Relaxed structures: Ni2MnSb

In Ni2MnSb, every Mn atom was replaced by V, Cu or W. Each began in the structure of Ni2MnSb, and the atoms and the lattice relaxed within its symmetry.

Ni2CuSb (Fm-3m), relaxed in PBE:
{"group": "Fm-3m", "cell": {"a": 5.997}, "sites": [["Cu", "4a", 0, 0, 0], ["Ni", "8c", 0.25, 0.25, 0.25], ["Sb", "4b", 0, 0, 0.5]]}

Ni2VSb (Fm-3m), held on the lattice of Ni2MnSb, spin-polarized, relaxed in PBE:
{"group": "Fm-3m", "cell": {"a": 6.065}, "sites": [["Ni", "8c", 0.25, 0.25, 0.25], ["Sb", "4b", 0, 0, 0.5], ["V", "4a", 0, 0, 0]]}
